Relaxed structures: Cu2HfP2

Films of Cu2HfP2 were cut with (0001), (11-20) or (10-11) faces. Each has the bulk's composition, and bare surfaces. Indices refer to the conventional cell of the ordered crystal (P-3m1). The in-plane lattice was held at the bulk's, and all atoms relaxed.

The (0001) surface of Cu2HfP2 (P-3m1), 12.1 Å film, relaxed in r2SCAN:
10
Lattice="3.7817 0 0 -1.8908 3.275 0 0 0 23.4404" pbc="T T F"
Cu 0 2.183 6.801
P 1.891 1.092 7.05
Hf 0 0 8.661
P 0 2.183 10.167
Cu 1.891 1.092 10.888
Cu 0 2.183 12.552
P 1.891 1.092 13.274
Hf 0 0 14.78
P 0 2.183 16.391
Cu 1.891 1.092 16.639

The (11-20) surface of Cu2HfP2 (P-3m1), 9.4 Å film, relaxed in r2SCAN:
25
Lattice="6.132 0 0 0 6.55 0 0 0 20.5191" pbc="T T F"
P 4.674 1.21 6.328
P 1.458 5.341 6.328
Cu 2.309 0.905 6.7
Cu 3.823 5.645 6.7
Hf 0 3.275 6.774
Hf 0 0 8.245
Cu 3.916 2.143 8.334
Cu 2.216 4.407 8.334
P 1.541 2.189 8.381
P 4.591 4.361 8.381
Cu 2.261 1.103 10.26
P 4.64 1.072 10.26
Hf 0 3.275 10.26
Cu 3.871 5.447 10.26
P 1.492 5.478 10.26
P 1.541 2.189 12.138
P 4.591 4.361 12.138
Cu 3.916 2.143 12.185
Cu 2.216 4.407 12.185
Hf 0 0 12.274
Hf 0 3.275 13.746
Cu 2.309 0.905 13.819
Cu 3.823 5.645 13.819
P 4.674 1.21 14.191
P 1.458 5.341 14.191

The (11-20) surface of Cu2HfP2 (P-3m1), 9.4 Å film, relaxed in PBEsol:
25
Lattice="6.0662 0 0 0 6.5095 0 0 0 20.5191" pbc="T T F"
P 4.621 1.195 6.339
P 1.445 5.314 6.339
Cu 2.272 0.905 6.714
Cu 3.794 5.604 6.714
Hf 0 3.255 6.786
Hf 0 0 8.277
Cu 3.896 2.114 8.348
Cu 2.17 4.395 8.348
P 1.539 2.183 8.393
P 4.527 4.326 8.393
Cu 2.215 1.1 10.26
P 4.584 1.061 10.26
Hf 0 3.255 10.26
P 1.483 5.449 10.26
Cu 3.851 5.409 10.26
P 1.539 2.183 12.126
P 4.527 4.326 12.126
Hf 0 0 12.242
Cu 3.896 2.114 12.172
Cu 2.17 4.395 12.172
Hf 0 3.255 13.733
Cu 2.272 0.905 13.805
Cu 3.794 5.604 13.805
P 4.621 1.195 14.18
P 1.445 5.314 14.18

The (10-11) surface of Cu2HfP2 (P-3m1), 8.6 Å film, relaxed in r2SCAN:
15
Lattice="3.7817 0 0 -1.8908 6.9517 0 0 0 21.1349" pbc="T T F"
P 0 6.465 6.321
Cu 1.891 6.256 7.599
Cu 0 4.728 7.876
Hf 1.891 1.337 8.018
P 1.891 3.795 8.659
P 0 0.703 9.527
Cu 1.891 5.433 10.243
Hf 0 3.112 10.567
Cu 1.891 0.791 10.892
P 0 5.521 11.608
P 1.891 2.429 12.476
Hf 1.891 4.887 13.117
Cu 0 1.496 13.258
Cu 0 6.92 13.536
P 1.891 6.711 14.814

The (10-11) surface of Cu2HfP2 (P-3m1), 8.6 Å film, relaxed in PBEsol:
15
Lattice="3.7583 0 0 -1.8791 6.8842 0 0 0 21.1349" pbc="T T F"
P 0 6.349 6.348
Cu 1.879 6.178 7.634
Cu 0 4.674 7.945
Hf 1.879 1.309 8.041
P 1.879 3.735 8.663
P 0 0.672 9.548
Cu 1.879 5.348 10.248
Hf 0 3.082 10.567
Cu 1.879 0.816 10.887
P 0 5.492 11.587
P 1.879 2.428 12.472
Hf 1.879 4.855 13.094
Cu 0 1.489 13.19
Cu 0 6.87 13.501
P 1.879 6.699 14.787
